Relaxed structures: InSe

Sheets with different numbers of (0001) layers were taken from layered InSe, stacked as in the bulk. Each sheet stands free in vacuum, and its atoms and in-plane lattice relaxed.

InSe (R3m), relaxed in PBE+D3(BJ) (GPAW):
{"group": "R3m", "cell": {"a": 4.025, "c": 24.829}, "sites": [["In", "3a", 0, 0, 0.0001], ["In", "3a", 0, 0, 0.1121], ["Se", "3a", 0, 0, 0.615], ["Se", "3a", 0, 0, 0.8305]]}

A sheet of InSe (R3m), 1 layer, relaxed in PBE+D3(BJ) (GPAW):
4
Lattice="4.013 0 0 -2.0065 3.4754 0 0 0 18.3632" pbc="T T F"
Se 0 2.317 6.49
In 0 0 7.789
In 0 0 10.575
Se 0 2.317 11.874

A sheet of InSe (R3m), 2 layers, relaxed in PBE+D3(BJ) (GPAW):
8
Lattice="4.0176 0 0 -2.0088 3.4793 0 0 0 26.6692" pbc="T T F"
Se 0 2.32 6.486
In 0 0 7.782
In 0 0 10.567
Se 0 2.32 11.857
Se 2.009 1.16 14.811
In 0 2.32 16.103
In 0 2.32 18.888
Se 2.009 1.16 20.184

A sheet of InSe (R3m), 3 layers, relaxed in PBE+D3(BJ) (GPAW):
12
Lattice="4.02 0 0 -2.01 3.4814 0 0 0 34.9751" pbc="T T F"
Se 0 2.321 6.498
In 0 0 7.792
In 0 0 10.577
Se 0 2.321 11.866
Se 2.01 1.16 14.808
In 0 2.321 16.097
In 0 2.321 18.88
Se 2.01 1.16 20.167
Se 0 0 23.109
In 2.01 1.16 24.399
In 2.01 1.16 27.184
Se 0 0 28.478
